MnZnTe2 (P-6m2)

The starting structure is that of ZnTe (Cmcm), with 1/2 of the Zn replaced by Mn in one ordered arrangement.

PBEsol: plane-wave DFT (VASP), gave the structure
MACE-MPA-0: machine-learned potential, relaxed for itself
LDA: plane-wave DFT (GPAW), at the PBEsol geometry

Computing times, on virtual CPUs of a shared server
Method | k-points | One run
PBEsol (VASP) | 6×9×9 | not given
LDA (GPAW) | 6×9×9 | 3.8 min on 2 CPUs
MACE-MPA-0 | n/a | under 1 s on 1 CPU
One run is the wall time to compute the 4-atom cell from scratch, at fixed geometry with those k-points, plus any analysis of its bands, orbitals and charges, which differs between methods.

A machine-learned potential finds that this structure, once disturbed, distorts and gains at least 79 meV per atom. The density of states is a broadened average over interpolated bands, and can be 20% or more from the value at the Fermi level itself. The formation energy's elemental references include antiferromagnetic fcc Mn. The spins were started parallel, and another order may lie lower.

Property | Method and value
Formation energy (eV/atom) | PBEsol gives 0.007, MACE-MPA-0 gives −0.178
Spin moment per atom (μB) | PBEsol gives 1.22, LDA gives 1.17
Volume per atom (Å³) | PBEsol gives 28.01, MACE-MPA-0 gives 29.84
Bulk modulus (GPa) | MACE-MPA-0 gives 39
Density of states at E_F (states/eV per atom) | PBEsol gives 0.36, LDA gives 0.55

It has no band gap in PBEsol, and the states at the Fermi level are mainly Mn d and Te p. Local-orbital PBE in the program SIESTA disagrees on the density of states at E_F, giving 0.13 states/eV per atom.

A sample of this composition has been made, with a cell that fits F-43m (Hatt et al., 2024).

At 0 K, MACE-MPA-0 finds it unstable, with imaginary vibration at the zone centre (down to 96i cm⁻¹).

{"space_group": "P-6m2 (No. 187)", "abc_angstrom": [4.636, 4.636, 6.019], "angles": [90, 90, 120], "sites": [["Mn", "1f", 0.6667, 0.3333, 0.5], ["Zn", "1c", 0.3333, 0.6667, 0], ["Te", "1d", 0.3333, 0.6667, 0.5], ["Te", "1e", 0.6667, 0.3333, 0]]}